Crystal record: Cs2LiFeCl6 (Fm-3m)

The starting structure is a calculated one from the Open Quantum Materials Database.

HSE06: hybrid DFT (our DFT code), gave the structure
r2SCAN: meta-GGA DFT (our DFT code), relaxed for itself
PET-OMat-S: machine-learned potential, relaxed for itself

Computing times, on virtual CPUs of a shared AMD EPYC server
Method | k-points | One run
HSE06 (our DFT code) | 4×4×4 | 43 s on 4 CPUs
r2SCAN (our DFT code) | 4×4×4 | 42 s on 1 CPU
r2SCAN+rVV10 (our DFT code) | 4×4×4 | 33 s on 1 CPU
MS-PBEl (VASP) | 4×4×4 | not given
HSE12s (VASP) | 2×2×2 | not given
PET-OMat-S | n/a | under 1 s on 1 CPU
One run is the wall time to compute the 10-atom cell from scratch, at fixed geometry with those k-points, plus any analysis of its bands, orbitals and charges, which differs between methods.

Bulk Cs2LiFeCl6 was computed with parallel spins. At its relaxed geometry under PBEsol, the lower of two antiparallel starts ends about 15 meV per magnetic atom lower, so the moment, gap and stability given are not the ground state's.

{"space_group": "Fm-3m (No. 225)", "abc_angstrom": [10.211, 10.211, 10.211], "angles": [90, 90, 90], "sites": [["Li", "4a", 0, 0, 0], ["Cl", "24e", 0, 0, 0.2641], ["Fe", "4b", 0, 0, 0.5], ["Cs", "8c", 0.25, 0.25, 0.25]]}

Li has 6 Cl at 2.70 Å; Fe has 6 Cl at 2.41 Å.

At 0 K, PBEsol in our DFT code finds no imaginary vibration at the zone centre, though PET-OMat-S finds it unstable, with imaginary vibration at the zone centre (down to 110i cm⁻¹).

Property | HSE06 | r2SCAN | PET-OMat-S
Band gap (eV) | 2.99 | 1.55 | n/a
Formation energy (eV/atom) | −1.723 | −1.827 | −1.651
Spin moment per atom (μB) | 0.50 | 0.50 | n/a
Volume per atom (Å³) | 26.62 | 26.12 | 27.25
Bulk modulus (GPa) | n/a | n/a | 22
Shear modulus (GPa) | n/a | n/a | 7

PBEsol in our DFT code disagrees on the band gap, giving 0.57 eV. PBEsol in the program GPAW has no result, as it failed a test of convergence. PBEsol+DMFT in the program w2dynamics has no result, as it moved more charge than its fixed density allows.